Relaxed structures: CsSnF3

One point defect at a time was put into CsSnF3: F vacancy (site 1 of 3); F vacancy (site 2 of 3); Cs vacancy. The perfect cell has 40 atoms. Its lattice was held, and the atoms relaxed.

CsSnF3 (Pnma), relaxed in r2SCAN:
{"group": "Pnma", "cell": {"a": 6.826, "b": 4.467, "c": 14.676}, "sites": [["Cs", "4c", 0.0394, 0.25, 0.6451], ["F", "4c", 0.0951, 0.25, 0.8664], ["F", "4c", 0.1894, 0.25, 0.4523], ["F", "4c", 0.2048, 0.75, 0.7688], ["Sn", "4c", 0.0475, 0.75, 0.8873]]}

A neutral F vacancy (site 1 of 3) in CsSnF3 (Pnma), 40-atom cell, spin-polarized, relaxed in r2SCAN:
39
Lattice="4.4666 6.8257 -0.0359 4.4666 -6.8257 -0.0359 -0.1178 0 -14.6753" pbc="T T T"
F 5.471 -2.141 -14.035
F 5.471 4.634 -14.019
Sn 1.011 -0.349 -13.114
Sn 5.478 -0.323 -13.125
F 7.709 -0.662 -12.861
F 3.252 -0.662 -12.825
Cs 3.264 -3.681 -12.554
Cs 3.234 3.145 -12.554
F 5.492 -1.38 -11.363
F 1.026 -1.371 -11.336
F 5.497 -4.812 -10.753
F 5.497 2.035 -10.774
Cs 7.748 -0.262 -9.565
Cs 3.266 -0.262 -9.529
F 3.275 -4.06 -9.305
F 3.276 2.765 -9.305
Sn 5.511 -3.734 -9.019
Sn 5.511 3.096 -9.033
F 5.519 1.293 -8.092
F 1.052 1.299 -8.025
F 3.287 -1.277 -6.652
F 7.773 -1.277 -6.688
Sn 3.3 -3.065 -5.685
Sn 3.309 3.761 -5.685
F 5.54 -2.738 -5.404
F 5.54 4.085 -5.396
Cs 5.541 0.274 -5.3
Cs 1.075 0.294 -5.175
F 3.313 -1.988 -3.946
F 3.324 4.838 -3.946
F 3.431 1.409 -3.374
F 7.682 1.409 -3.408
Cs 5.566 -3.177 -2.163
Cs 5.566 3.673 -2.157
F 1.1 0.596 -2.059
Sn 7.767 0.312 -1.666
Sn 3.373 0.312 -1.631
F 3.399 -4.705 -0.693
F 3.291 2.121 -0.692

A neutral F vacancy (site 1 of 3) in CsSnF3 (Pnma), 40-atom cell, spin-polarized, relaxed in PBEsol:
39
Lattice="4.5084 6.7506 -0.0362 4.5084 -6.7506 -0.0362 -0.1159 0 -14.436" pbc="T T T"
F 5.525 -2.153 -13.806
F 5.525 4.579 -13.782
Sn 1.024 -0.31 -12.875
Sn 5.532 -0.297 -12.929
F 3.285 -0.596 -12.654
F 7.783 -0.596 -12.69
Cs 3.294 -3.607 -12.366
Cs 3.27 3.144 -12.366
F 1.038 -1.344 -11.078
F 5.546 -1.341 -11.131
F 5.55 2.04 -10.663
F 5.55 -4.733 -10.643
Cs 3.304 -0.216 -9.367
Cs 7.817 -0.216 -9.404
F 3.308 -3.928 -9.169
F 3.308 2.822 -9.169
Sn 5.564 -3.655 -8.893
Sn 5.564 3.102 -8.906
F 5.572 1.276 -7.965
F 1.064 1.281 -7.9
F 7.849 -1.245 -6.567
F 3.318 -1.245 -6.53
Sn 3.33 -3.055 -5.564
Sn 3.343 3.696 -5.565
F 5.593 -2.788 -5.293
F 5.593 3.975 -5.274
Cs 5.594 0.234 -5.236
Cs 1.086 0.26 -5.109
F 3.354 -1.983 -3.802
F 3.348 4.767 -3.802
F 3.47 1.37 -3.389
F 7.747 1.37 -3.424
Cs 5.619 -3.197 -2.103
Cs 5.619 3.595 -2.094
F 1.111 0.443 -1.974
Sn 7.836 0.268 -1.667
Sn 3.409 0.268 -1.632
F 3.411 -4.654 -0.692
F 3.341 2.096 -0.692

A neutral F vacancy (site 2 of 3) in CsSnF3 (Pnma), 40-atom cell, spin-polarized, relaxed in r2SCAN:
39
Lattice="4.4666 6.8257 -0.0359 4.4666 -6.8257 -0.0359 -0.1178 0 -14.6753" pbc="T T T"
F 5.471 4.653 -13.999
Sn 5.477 -0.642 -13.245
Sn 1.012 -0.377 -13.006
F 7.743 -0.716 -12.756
F 3.22 -0.716 -12.72
Cs 3.172 -3.791 -12.507
Cs 3.327 3.035 -12.508
F 5.492 -1.628 -11.418
F 1.026 -1.449 -11.261
F 5.497 -4.827 -10.771
F 5.498 2.043 -10.701
Cs 7.691 -0.27 -9.582
Cs 3.323 -0.27 -9.547
F 3.27 -4.055 -9.302
F 3.281 2.771 -9.302
Sn 5.511 -3.748 -9.036
Sn 5.512 3.107 -8.966
F 1.052 1.27 -8.067
F 5.519 1.297 -8.037
F 3.306 -1.247 -6.674
F 7.754 -1.247 -6.709
Sn 3.298 -3.041 -5.723
Sn 3.311 3.784 -5.723
F 5.54 -2.741 -5.42
F 5.54 4.123 -5.412
Cs 1.075 0.316 -5.24
Cs 5.542 0.303 -5.237
F 3.327 -1.967 -3.981
F 3.309 4.858 -3.98
F 7.81 1.456 -3.451
F 3.302 1.456 -3.415
Cs 5.566 -3.132 -2.254
Cs 5.566 3.762 -2.175
F 1.101 0.669 -1.957
F 5.567 0.759 -2.015
Sn 3.346 0.39 -1.671
Sn 7.794 0.39 -1.707
F 3.374 -4.633 -0.73
F 3.315 2.193 -0.73

A neutral F vacancy (site 2 of 3) in CsSnF3 (Pnma), 40-atom cell, spin-polarized, relaxed in PBEsol:
39
Lattice="4.5084 6.7506 -0.0362 4.5084 -6.7506 -0.0362 -0.1159 0 -14.436" pbc="T T T"
F 5.525 4.595 -13.76
Sn 5.531 -0.591 -13.025
Sn 1.025 -0.334 -12.777
F 7.808 -0.631 -12.557
F 3.262 -0.631 -12.521
Cs 3.202 -3.706 -12.324
Cs 3.364 3.044 -12.325
F 5.546 -1.566 -11.175
F 1.039 -1.395 -11.008
F 5.55 -4.753 -10.677
F 5.551 2.055 -10.586
Cs 3.359 -0.219 -9.377
Cs 7.762 -0.219 -9.412
F 3.301 -3.92 -9.17
F 3.314 2.831 -9.17
Sn 5.564 -3.665 -8.926
Sn 5.565 3.118 -8.833
F 1.063 1.26 -7.952
F 5.572 1.285 -7.907
F 3.339 -1.227 -6.555
F 7.827 -1.227 -6.591
Sn 3.328 -3.042 -5.603
Sn 3.345 3.709 -5.603
F 5.593 -2.804 -5.319
F 5.593 4.003 -5.286
Cs 1.086 0.276 -5.178
Cs 5.594 0.257 -5.165
F 3.371 -1.97 -3.839
F 3.33 4.78 -3.839
F 7.904 1.401 -3.459
F 3.313 1.401 -3.422
Cs 5.618 -3.166 -2.199
Cs 5.619 3.688 -2.114
F 5.62 0.683 -2.022
F 1.112 0.533 -1.916
Sn 3.385 0.34 -1.657
Sn 7.86 0.34 -1.693
F 3.411 -4.583 -0.723
F 3.34 2.168 -0.722

A neutral Cs vacancy in CsSnF3 (Pnma), 40-atom cell, relaxed in r2SCAN:
39
Lattice="4.4666 6.8257 -0.0359 4.4666 -6.8257 -0.0359 -0.1178 0 -14.6753" pbc="T T T"
F 5.471 -2.155 -14.054
F 5.471 4.696 -13.968
Sn 5.479 -0.36 -13.085
Sn 1.012 -0.341 -13.015
F 3.256 -0.696 -12.779
F 7.706 -0.696 -12.815
Cs 3.215 -3.739 -12.689
Cs 3.282 3.087 -12.689
F 5.493 -1.411 -11.332
F 1.026 -1.363 -11.237
F 5.497 -4.696 -10.839
F 5.497 2.074 -10.787
Cs 7.724 -0.188 -9.556
Cs 3.291 -0.188 -9.521
F 3.273 -3.969 -9.351
F 3.277 2.857 -9.351
Sn 5.511 -3.624 -9.11
Sn 5.511 3.19 -9.078
F 1.051 1.392 -8.134
F 5.519 1.408 -8.088
F 7.721 -1.136 -6.652
F 3.34 -1.136 -6.617
Sn 3.267 -2.83 -5.512
Sn 3.345 3.996 -5.512
F 5.54 4.445 -5.401
F 5.541 -2.623 -5.309
Cs 1.074 0.538 -5.348
Cs 5.541 0.476 -5.262
F 7.723 -1.624 -3.882
F 3.383 -1.624 -3.847
F 3.256 1.283 -3.401
F 7.856 1.283 -3.438
Cs 5.567 -3.384 -2.096
F 5.568 -0.026 -1.997
F 1.1 0.059 -2.022
Sn 7.832 0.025 -1.877
Sn 3.305 0.025 -1.841
F 3.525 -5.167 -0.667
F 3.164 1.658 -0.664

A neutral Cs vacancy in CsSnF3 (Pnma), 40-atom cell, relaxed in PBEsol:
39
Lattice="4.5084 6.7506 -0.0362 4.5084 -6.7506 -0.0362 -0.1159 0 -14.436" pbc="T T T"
F 5.525 -2.159 -13.787
F 5.526 4.616 -13.7
Sn 1.025 -0.321 -12.762
Sn 5.533 -0.34 -12.83
F 7.78 -0.618 -12.564
Cs 3.244 -3.682 -12.502
F 3.29 -0.618 -12.528
Cs 3.319 3.069 -12.503
F 5.547 -1.382 -11.051
F 1.039 -1.332 -10.957
F 5.55 -4.663 -10.743
F 5.55 2.028 -10.685
Cs 7.797 -0.164 -9.376
Cs 3.325 -0.164 -9.34
F 3.305 -3.862 -9.232
F 3.31 2.888 -9.232
Sn 5.564 -3.572 -9.007
Sn 5.564 3.169 -8.972
F 1.063 1.357 -8.008
F 5.572 1.377 -7.955
F 3.377 -1.146 -6.508
F 7.79 -1.146 -6.543
Sn 3.303 -2.867 -5.408
Sn 3.373 3.883 -5.409
Cs 1.085 0.449 -5.28
F 5.593 4.271 -5.329
F 5.594 -2.722 -5.229
Cs 5.594 0.404 -5.197
F 7.784 -1.662 -3.76
F 3.427 -1.662 -3.725
F 7.933 1.318 -3.48
F 3.283 1.318 -3.443
Cs 5.619 -3.307 -2.046
F 1.111 0.047 -1.993
F 5.62 -0.014 -1.944
Sn 7.907 0.074 -1.881
Sn 3.335 0.074 -1.844
F 3.583 -5.028 -0.667
F 3.169 1.722 -0.664
